Relaxed structures: CsBiN

In CsBiN, one N atom in 8 was replaced by C, P or As. All runs used one cell of 24 atoms, in which the atoms and the lattice relaxed.

CsBiN (C2/m), relaxed in PBEsol:
{"group": "C2/m", "cell": {"a": 9.328, "b": 5.401, "c": 9.039, "beta": 107.18}, "sites": [["Bi", "4i", 0.169, 0.5, 0.0105], ["Cs", "4i", 0.0851, 0, 0.2912], ["N", "4i", 0.0627, 0.5, 0.53]]}

C substituting for N in CsBiN (C2/m), 1 in 8, relaxed in r2SCAN:
24
Lattice="-2.7999 5.4351 9.2297 -2.7999 -5.4351 9.2297 9.4576 -5.4351 0.0394" pbc="T T T"
Cs 4.649 -2.486 2.614
Cs 0.161 0 2.574
N 7.557 -2.665 4.414
C 2.836 0 4.553
N 3.815 -5.435 4.895
N -0.9 -2.677 4.868
Cs 6.674 -5.435 6.689
Cs 2.004 -2.502 6.665
Bi 0.344 -5.435 8.829
Bi 3.477 -5.435 9.144
Bi -1.231 -2.727 9.215
Bi -1.231 2.727 9.215
Bi 5.07 -8.16 9.288
Bi 5.07 -2.71 9.288
Bi 0.362 0 9.35
Bi 3.489 0 9.671
Cs 1.849 -2.949 11.844
Cs -2.83 0 11.812
N 4.757 -2.77 13.644
N 0.031 0 13.597
N 1.2 -5.435 13.906
N -3.7 -2.758 14.097
Cs 3.636 -5.435 15.918
Cs -0.796 -2.933 15.894

C substituting for N in CsBiN (C2/m), 1 in 8, relaxed in PBEsol:
24
Lattice="-2.8389 5.3553 9.1651 -2.8389 -5.3553 9.1651 9.339 -5.3553 -0.0368" pbc="T T T"
Cs 4.607 -2.432 2.535
Cs 0.201 0 2.54
N 7.429 -2.654 4.262
C 2.763 0 4.567
N 3.732 -5.355 4.84
N -0.928 -2.628 4.848
Cs 6.504 -5.355 6.578
Cs 1.875 -2.445 6.607
Bi 0.261 -5.355 8.732
Bi 3.36 -5.355 8.991
Bi -1.294 -2.684 9.118
Bi -1.294 2.684 9.118
Bi 4.932 -8.037 9.187
Bi 4.932 -2.673 9.187
Bi 0.282 0 9.309
Bi 3.373 0 9.572
Cs 1.769 -2.923 11.7
Cs -2.861 0 11.723
N 4.591 -2.702 13.427
N -0.08 0 13.441
N 1.101 -5.355 13.689
N -3.767 -2.727 14.013
Cs 3.412 -5.355 15.76
Cs -0.964 -2.91 15.772

P substituting for N in CsBiN (C2/m), 1 in 8, relaxed in r2SCAN:
24
Lattice="-2.9922 5.3974 8.4006 -2.9922 -5.3974 8.4006 9.8016 -5.3974 -0.0377" pbc="T T T"
Cs 5.054 -2.65 2.501
Cs -0.554 0 2.667
N 7.858 -2.618 4.236
N 3.938 -5.397 4.414
N -0.932 -2.702 4.751
Cs 2.162 -2.396 5.713
Cs 6.817 -5.397 6.042
Bi 0.344 -5.397 8.177
Bi 5.229 -8.12 8.299
Bi 5.229 -2.675 8.299
Bi 3.583 -5.397 8.421
Bi 0.207 0 8.373
Bi 3.453 0 8.554
Bi -1.354 -2.774 8.777
Bi -1.354 2.774 8.777
Cs 2.062 -2.747 10.902
Cs -3.083 0 11.02
P -0.22 -5.397 11.124
N 0.923 -5.397 12.165
N -0.045 0 12.302
N 4.866 -2.78 12.637
N -3.924 -2.695 13.152
Cs 3.389 -5.397 14.145
Cs -0.831 -3.001 14.113

P substituting for N in CsBiN (C2/m), 1 in 8, relaxed in PBEsol:
24
Lattice="-3.0095 5.293 8.2231 -3.0095 -5.293 8.2231 9.6769 -5.293 -0.1015" pbc="T T T"
Cs 4.985 -2.57 2.41
Cs -0.578 0 2.702
N 7.719 -2.536 4.139
N 3.864 -5.293 4.302
N -0.951 -2.657 4.746
Cs 2.116 -2.32 5.507
Cs 6.663 -5.293 5.85
Bi 0.319 -5.293 7.846
Bi 5.129 -7.973 8.088
Bi 5.129 -2.613 8.088
Bi 3.496 -5.293 8.172
Bi 0.148 0 8.169
Bi 3.355 0 8.35
Bi -1.378 -2.745 8.589
Bi -1.378 2.745 8.589
Cs 1.976 -2.723 10.633
P -0.338 -5.293 10.735
Cs -3.096 0 10.816
N 0.776 -5.293 11.828
N -0.129 0 11.976
N 4.71 -2.757 12.362
N -3.96 -2.636 12.969
Cs -0.894 -2.973 13.73
Cs 3.201 -5.293 13.765

As substituting for N in CsBiN (C2/m), 1 in 8, relaxed in r2SCAN:
24
Lattice="-2.7138 5.4306 8.9765 -2.7138 -5.4306 8.9765 9.5226 -5.4306 0.1647" pbc="T T T"
Cs -0.397 0 2.522
Cs 4.905 -2.709 2.774
N 7.75 -2.763 4.498
N -0.774 -2.675 4.846
N 3.913 -5.431 4.865
Cs 2.157 -2.484 6.407
Cs 6.828 -5.431 6.659
Bi 3.584 -5.431 9.024
Bi 5.213 -8.135 9.11
Bi -1.16 -2.718 9.122
Bi 5.213 -2.727 9.11
Bi 3.554 0 9.125
Bi -1.16 2.718 9.122
Bi 0.411 0 9.179
Bi 0.436 -5.431 9.341
Cs -2.797 0 11.604
Cs 2.191 -2.721 11.75
As 0.077 -5.431 12.511
N 0.212 0 13.317
N 1.507 -5.431 13.428
N 5.036 -2.667 13.474
N -3.488 -2.755 13.822
Cs 3.772 -5.431 15.394
Cs -0.557 -2.947 15.384

As substituting for N in CsBiN (C2/m), 1 in 8, relaxed in PBEsol:
24
Lattice="-2.716 5.3505 8.8003 -2.716 -5.3505 8.8003 9.4193 -5.3505 0.1278" pbc="T T T"
Cs -0.403 0 2.486
Cs 4.858 -2.656 2.712
N 7.648 -2.715 4.367
N 3.856 -5.35 4.769
N -0.772 -2.616 4.771
Cs 2.104 -2.423 6.241
Cs 6.705 -5.35 6.492
Bi 3.517 -5.35 8.786
Bi 5.122 -8.015 8.935
Bi -1.186 -2.677 8.943
Bi 5.122 -2.686 8.935
Bi 3.478 0 8.914
Bi -1.186 2.677 8.943
Bi 0.377 0 9.021
Bi 0.408 -5.35 9.11
Cs -2.783 0 11.402
Cs 2.142 -2.695 11.512
As 0.026 -5.35 12.2
N 0.16 0 13.011
N 1.451 -5.35 13.144
N 4.932 -2.635 13.168
N -3.488 -2.735 13.571
Cs -0.612 -2.927 15.042
Cs 3.657 -5.35 15.064
